Relaxed structures: LaSc2Rh9

In LaSc2Rh9, one Rh atom in 27 (12-fold site) was replaced by Co or Ni. All runs used one cell of 36 atoms, in which the atoms and the lattice relaxed.

Co substituting for Rh (12-fold site) in LaSc2Rh9 (C2/m), 1 in 27, spin-polarized, relaxed in PBEsol:
36
Lattice="7.7193 -4.4567 -0.0816 7.7422 4.4964 -0.0408 -2.6402 1.5243 8.4874" pbc="T T T"
Rh 10.199 -2.988 -0.093
Rh 5.122 -2.868 -0.052
Rh 7.762 -1.512 -0.063
La 15.448 0.04 -0.122
Rh 2.625 -1.497 -0.022
La 5.147 0.025 -0.041
Co 5.29 2.923 -0.01
Rh 12.906 0.015 1.948
Rh 3.897 2.239 2.029
Rh 6.452 -2.238 2.132
Rh 9.056 -2.235 2.149
Rh 7.751 0.023 2.06
Rh 9.032 2.242 2.06
Rh 11.64 2.241 2.149
Rh 2.598 0.002 2.173
Rh 6.473 2.24 2.163
Sc 5.137 0.029 3.527
Sc 10.286 0.039 3.487
Sc 7.72 4.503 3.527
Rh 7.755 -1.389 4.184
Rh 10.257 2.945 4.184
Rh 5.081 3.044 4.171
Sc 5.1 -2.941 4.825
Sc 7.685 1.541 4.835
Sc 2.532 1.524 4.866
Rh 6.34 -0.666 6.184
Rh 3.76 3.807 6.236
Rh 8.924 3.808 6.184
Rh 3.789 -0.679 6.263
Rh 8.948 -0.664 6.34
Rh -0.083 1.528 6.304
Rh 5.073 1.549 6.267
Rh 10.226 1.55 6.34
Rh 6.371 3.799 6.267
La 7.681 1.543 8.403
Rh 5.006 3.087 8.411

Ni substituting for Rh (12-fold site) in LaSc2Rh9 (C2/m), 1 in 27, relaxed in PBEsol:
36
Lattice="7.7419 -4.4698 0.0042 7.7401 4.4667 0.0021 -2.5772 1.4879 8.4627" pbc="T T T"
Rh 5.187 -2.921 0.004
Rh 7.723 -1.479 0.01
Rh 2.542 1.437 0.002
Ni 5.181 2.966 0.015
Rh 10.302 2.987 0.01
Rh 12.9 -0.001 2.104
Rh 3.868 2.234 2.099
Rh 6.448 2.234 2.13
Rh 3.882 -2.236 2.166
Rh 6.437 -2.236 2.218
Rh 9.038 -2.245 2.168
Rh 2.574 0.012 2.216
Rh 7.741 0.016 2.172
Rh 9.015 2.223 2.172
Sc 5.162 0.007 3.569
Sc 10.329 -0.007 3.573
Sc 7.734 4.462 3.569
Rh 5.11 3.007 4.209
Rh 7.805 -1.448 4.258
Rh 10.316 2.901 4.258
Sc 5.165 -2.978 4.883
Sc 2.58 1.485 4.88
Sc 7.746 1.485 4.888
Rh 1.284 -0.741 6.303
Rh 3.887 -0.736 6.286
Rh 6.444 -0.742 6.306
Rh 0 1.471 6.284
Rh 5.172 1.472 6.268
Rh 3.856 3.731 6.333
Rh 6.47 3.72 6.268
Rh 9.057 -0.739 6.373
Rh 10.328 1.462 6.373
Rh 5.192 2.959 8.45
La 2.581 1.519 8.463
La 7.775 1.468 8.462
La 12.876 1.471 8.468
